Relaxed structures: GeSiO4

One point defect at a time was put into strained GeSiO4: O vacancy (next to 2 Ge and 1 Si); Li interstitial. The perfect cell has 24 atoms. Its lattice was held, and the atoms relaxed.

A neutral O vacancy (next to 2 Ge and 1 Si) in GeSiO4 (Cmmm), under -1.5% of biaxial strain in the (001) plane ({001} on the underlying tetragonal axes), 24-atom cell, relaxed in PBEsol:
{"group": "Imm2", "cell": {"a": 6.037, "b": 11.23, "c": 5.971}, "sites": [["Ge", "4d", 0, 0.1149, 0.5229], ["Ge", "4d", 0, 0.3734, 0.4937], ["O", "2a", 0, 0, 0.291], ["O", "2b", 0, 0.5, 0.2937], ["O", "2b", 0, 0.5, 0.7004], ["O", "4d", 0, 0.2445, 0.298], ["O", "4d", 0, 0.2523, 0.7054], ["O", "8e", 0.1852, 0.1222, 0.9861], ["O", "8e", 0.1863, 0.3758, 0.0025], ["Si", "2a", 0, 0, 0.0131], ["Si", "2b", 0, 0.5, 0.9973], ["Si", "4d", 0, 0.2504, 0.003]]}

A neutral Li interstitial in GeSiO4 (Cmmm), under -1.5% of biaxial strain in the (001) plane ({001} on the underlying tetragonal axes), 24-atom cell, relaxed in PBEsol:
{"group": "C2", "cell": {"a": 8.491, "b": 11.23, "c": 5.971, "beta": 134.69}, "sites": [["Ge", "4c", 0.2332, 0.1225, 0.9614], ["Ge", "4c", 0.2499, 0.8725, 0], ["Li", "2b", 0, 0.6227, 0.5], ["O", "4c", 0.0623, 0.3722, 0.2982], ["O", "4c", 0.0624, 0.8728, 0.2982], ["O", "4c", 0.0629, 0.6225, 0.2835], ["O", "4c", 0.069, 0.1226, 0.3124], ["O", "4c", 0.2316, 0.7445, 0.7745], ["O", "4c", 0.2317, 0.5006, 0.7746], ["O", "4c", 0.2324, 0.9932, 0.7735], ["O", "4c", 0.2327, 0.2517, 0.7736], ["Si", "4c", 0.2492, 0.2497, 0.5007], ["Si", "4c", 0.2493, 0.9953, 0.501]]}
